Na8SeS3 (Pm-3m)

Na8SeS3 was built from Cu2S (Fm-3m) by replacing Cu by Na, then replacing 25% of the S by Se in an ordered pattern.

How was it computed?
The geometry is from PBEsol (VASP, 370 eV cutoff) under symmetry constraints. Single-point runs followed with the hybrid HSE06@PBE (GPAW), r2SCAN (GPAW) and all-electron WC (FLEUR).

Computing times, on virtual CPUs of a shared server
Method | k-points | One run
PBEsol (VASP) | 4×4×4 | not given
WC (FLEUR) | 4×4×4 | not given
r2SCAN (GPAW) | 4×4×4 | 1.9 min on 2 CPUs
HSE06@PBE (GPAW) | 2×2×2 | 54 s on 2 CPUs
One run is the wall time to compute the 12-atom cell from scratch, at fixed geometry with those k-points, plus any analysis of its bands, orbitals and charges, which differs between methods.

The formation energy's elemental references include the S8 molecule.

Where are the atoms?
The crystal is cubic (Pm-3m). Its primitive cell in POSCAR format:
Na8SeS3
1.0
0 0 6.5595
6.5595 0 0
0 6.5595 0
Se S Na
1 3 8
Direct
0 0 0
0 0.5 0.5
0.5 0 0.5
0.5 0.5 0
0.7464 0.7464 0.7464
0.7464 0.2536 0.2536
0.2536 0.7464 0.2536
0.2536 0.2536 0.7464
0.2536 0.2536 0.2536
0.2536 0.7464 0.7464
0.7464 0.2536 0.7464
0.7464 0.7464 0.2536

What does the calculation predict?
Property | Method and value
Band gap (eV) | PBEsol gives 2.30, HSE06@PBE gives 3.33, r2SCAN gives 2.97, WC gives 2.31
Formation energy (eV/atom) | PBEsol gives −1.057
Volume per atom (Å³) | PBEsol gives 23.52
Mean static permittivity | PBEsol gives 6.9
Bulk modulus (GPa) | PBEsol gives 29
Harmonic-mean electron mass (m_e) | PBEsol gives 0.267, r2SCAN gives 0.300, WC gives 0.269

In PBEsol the gap is direct in this ordered cell; the valence edge is mainly S p and Se p; the conduction edge is mainly Na s and S s.

What is known of its stability?
At 0 K, PBEsol finds no imaginary vibration at the zone centre. Its PBEsol energy of mixing from Na2S and Na2Se in the Fm-3m structure is +3 meV/atom.